Relaxed structures: Sc5Co2Te

In Sc5Co2Te, one Sc atom in 20 (4-fold site) was replaced by V, Ta or Bi. All runs used one cell of 32 atoms, in which the atoms and the lattice relaxed.

Sc5Co2Te (Fmmm), relaxed in HSE06:
{"group": "Fmmm", "cell": {"a": 9.588, "b": 9.589, "c": 13.795}, "sites": [["Co", "8g", 0.1415, 0, 0.5], ["Co", "8h", 0, 0.1417, 0], ["Sc", "8e", 0.25, 0.25, 0], ["Sc", "16m", 0, 0.1586, 0.3694], ["Sc", "16n", 0.1588, 0, 0.1306], ["Te", "8f", 0.25, 0.25, 0.25]]}

V substituting for Sc (4-fold site) in Sc5Co2Te (Fmmm), 1 in 20, relaxed in r2SCAN:
{"group": "C2/m", "cell": {"a": 9.494, "b": 13.76, "c": 9.586, "beta": 90.19}, "sites": [["Co", "4i", 0.0814, 0, 0.7694], ["Co", "4i", 0.1307, 0.5, 0.2539], ["Co", "4i", 0.2112, 0, 0.1197], ["Co", "4i", 0.2376, 0, 0.3859], ["Sc", "2b", 0, 0.5, 0], ["Sc", "2c", 0, 0, 0.5], ["Sc", "2d", 0, 0.5, 0.5], ["Sc", "8j", 0.0879, 0.1432, 0.2455], ["Sc", "8j", 0.0913, 0.3777, 0.7477], ["Sc", "8j", 0.2376, 0.1258, 0.9148], ["Sc", "8j", 0.2461, 0.1308, 0.5928], ["Te", "4g", 0, 0.2671, 0], ["Te", "4h", 0, 0.256, 0.5], ["V", "2a", 0, 0, 0]]}

V substituting for Sc (4-fold site) in Sc5Co2Te (Fmmm), 1 in 20, relaxed in PBEsol:
{"group": "C2/m", "cell": {"a": 9.383, "b": 13.593, "c": 9.513, "beta": 90.02}, "sites": [["Co", "4i", 0.084, 0, 0.768], ["Co", "4i", 0.132, 0.5, 0.2523], ["Co", "4i", 0.2138, 0, 0.1208], ["Co", "4i", 0.2394, 0, 0.3838], ["Sc", "2b", 0, 0.5, 0], ["Sc", "2c", 0, 0, 0.5], ["Sc", "2d", 0, 0.5, 0.5], ["Sc", "8j", 0.0869, 0.1434, 0.2452], ["Sc", "8j", 0.0895, 0.3766, 0.7475], ["Sc", "8j", 0.2376, 0.1268, 0.9159], ["Sc", "8j", 0.2465, 0.1309, 0.5925], ["Te", "4g", 0, 0.2661, 0], ["Te", "4h", 0, 0.2549, 0.5], ["V", "2a", 0, 0, 0]]}

V substituting for Sc (4-fold site) in Sc5Co2Te (Fmmm), 1 in 20, relaxed in HSE06:
{"group": "C2/m", "cell": {"a": 9.503, "b": 13.782, "c": 9.536, "beta": 90.39}, "sites": [["Co", "4i", 0.0829, 0, 0.7733], ["Co", "4i", 0.1244, 0.5, 0.2577], ["Co", "4i", 0.2075, 0, 0.1188], ["Co", "4i", 0.2391, 0, 0.3962], ["Sc", "2b", 0, 0.5, 0], ["Sc", "2c", 0, 0, 0.5], ["Sc", "2d", 0, 0.5, 0.5], ["Sc", "8j", 0.0883, 0.1416, 0.2462], ["Sc", "8j", 0.0939, 0.377, 0.7478], ["Sc", "8j", 0.238, 0.1256, 0.9153], ["Sc", "8j", 0.2468, 0.132, 0.5953], ["Te", "4g", 0, 0.2664, 0], ["Te", "4h", 0, 0.2552, 0.5], ["V", "2a", 0, 0, 0]]}

Ta substituting for Sc (4-fold site) in Sc5Co2Te (Fmmm), 1 in 20, relaxed in r2SCAN:
{"group": "C2/m", "cell": {"a": 9.539, "b": 13.737, "c": 9.63, "beta": 90.07}, "sites": [["Co", "4i", 0.0859, 0, 0.2389], ["Co", "4i", 0.1299, 0.5, 0.7459], ["Co", "4i", 0.223, 0, 0.8787], ["Co", "4i", 0.2398, 0, 0.6124], ["Sc", "2b", 0, 0.5, 0], ["Sc", "2c", 0, 0, 0.5], ["Sc", "2d", 0, 0.5, 0.5], ["Sc", "8j", 0.0899, 0.3764, 0.2523], ["Sc", "8j", 0.0905, 0.1423, 0.7524], ["Sc", "8j", 0.2429, 0.1279, 0.0882], ["Sc", "8j", 0.2461, 0.1313, 0.4078], ["Ta", "2a", 0, 0, 0], ["Te", "4g", 0, 0.2629, 0], ["Te", "4h", 0, 0.2558, 0.5]]}

Ta substituting for Sc (4-fold site) in Sc5Co2Te (Fmmm), 1 in 20, relaxed in PBEsol:
{"group": "C2/m", "cell": {"a": 9.444, "b": 13.542, "c": 9.56, "beta": 90.24}, "sites": [["Co", "4i", 0.09, 0, 0.2401], ["Co", "4i", 0.1298, 0.5, 0.7475], ["Co", "4i", 0.2267, 0, 0.8791], ["Co", "4i", 0.242, 0, 0.6147], ["Sc", "2b", 0, 0.5, 0], ["Sc", "2c", 0, 0, 0.5], ["Sc", "2d", 0, 0.5, 0.5], ["Sc", "8j", 0.0883, 0.3748, 0.2522], ["Sc", "8j", 0.0896, 0.1418, 0.7524], ["Sc", "8j", 0.2437, 0.1291, 0.0875], ["Sc", "8j", 0.2468, 0.1315, 0.4085], ["Ta", "2a", 0, 0, 0], ["Te", "4g", 0, 0.2609, 0], ["Te", "4h", 0, 0.2544, 0.5]]}

Ta substituting for Sc (4-fold site) in Sc5Co2Te (Fmmm), 1 in 20, relaxed in HSE06:
{"group": "C2/m", "cell": {"a": 9.538, "b": 13.789, "c": 9.573, "beta": 90.19}, "sites": [["Co", "4i", 0.0859, 0, 0.7624], ["Co", "4i", 0.1249, 0.5, 0.2588], ["Co", "4i", 0.2198, 0, 0.1202], ["Co", "4i", 0.2388, 0, 0.3965], ["Sc", "2b", 0, 0.5, 0], ["Sc", "2c", 0, 0, 0.5], ["Sc", "2d", 0, 0.5, 0.5], ["Sc", "8j", 0.0915, 0.1415, 0.2485], ["Sc", "8j", 0.0917, 0.3763, 0.7479], ["Sc", "8j", 0.243, 0.1277, 0.9114], ["Sc", "8j", 0.2459, 0.1327, 0.5936], ["Ta", "2a", 0, 0, 0], ["Te", "4g", 0, 0.2626, 0], ["Te", "4h", 0, 0.2562, 0.5]]}

Bi substituting for Sc (4-fold site) in Sc5Co2Te (Fmmm), 1 in 20, relaxed in r2SCAN:
{"group": "C2/m", "cell": {"a": 9.888, "b": 13.375, "c": 9.7, "beta": 90.03}, "sites": [["Bi", "2a", 0, 0, 0], ["Co", "4i", 0.1141, 0, 0.7338], ["Co", "4i", 0.1298, 0.5, 0.2588], ["Co", "4i", 0.2423, 0, 0.3904], ["Co", "4i", 0.2465, 0.5, 0.8853], ["Sc", "2b", 0, 0.5, 0], ["Sc", "2c", 0, 0, 0.5], ["Sc", "2d", 0, 0.5, 0.5], ["Sc", "8j", 0.0876, 0.1308, 0.2444], ["Sc", "8j", 0.0958, 0.378, 0.7497], ["Sc", "8j", 0.2433, 0.1282, 0.9111], ["Sc", "8j", 0.2486, 0.1335, 0.5885], ["Te", "4g", 0, 0.2676, 0], ["Te", "4h", 0, 0.2529, 0.5]]}

Bi substituting for Sc (4-fold site) in Sc5Co2Te (Fmmm), 1 in 20, relaxed in PBEsol:
{"group": "C2/m", "cell": {"a": 9.776, "b": 13.162, "c": 9.638, "beta": 90.04}, "sites": [["Bi", "2a", 0, 0, 0], ["Co", "4i", 0.1154, 0, 0.2634], ["Co", "4i", 0.1279, 0.5, 0.7437], ["Co", "4i", 0.2447, 0, 0.6124], ["Co", "4i", 0.2461, 0.5, 0.1166], ["Sc", "2b", 0, 0.5, 0], ["Sc", "2c", 0, 0, 0.5], ["Sc", "2d", 0, 0.5, 0.5], ["Sc", "8j", 0.0874, 0.1317, 0.7554], ["Sc", "8j", 0.0936, 0.3754, 0.2512], ["Sc", "8j", 0.2432, 0.1297, 0.0886], ["Sc", "8j", 0.249, 0.1334, 0.4115], ["Te", "4g", 0, 0.2664, 0], ["Te", "4h", 0, 0.2512, 0.5]]}

Bi substituting for Sc (4-fold site) in Sc5Co2Te (Fmmm), 1 in 20, relaxed in HSE06:
{"group": "C2/m", "cell": {"a": 9.923, "b": 13.606, "c": 9.498, "beta": 90.38}, "sites": [["Bi", "2a", 0, 0, 0], ["Co", "4i", 0.1193, 0, 0.2727], ["Co", "4i", 0.1213, 0.5, 0.7254], ["Co", "4i", 0.2433, 0, 0.589], ["Co", "4i", 0.2478, 0.5, 0.1177], ["Sc", "2b", 0, 0.5, 0], ["Sc", "2c", 0, 0, 0.5], ["Sc", "2d", 0, 0.5, 0.5], ["Sc", "8j", 0.0876, 0.1277, 0.7538], ["Sc", "8j", 0.0994, 0.3799, 0.2511], ["Sc", "8j", 0.246, 0.1239, 0.0873], ["Sc", "8j", 0.2494, 0.1389, 0.4107], ["Te", "4g", 0, 0.2659, 0], ["Te", "4h", 0, 0.2501, 0.5]]}
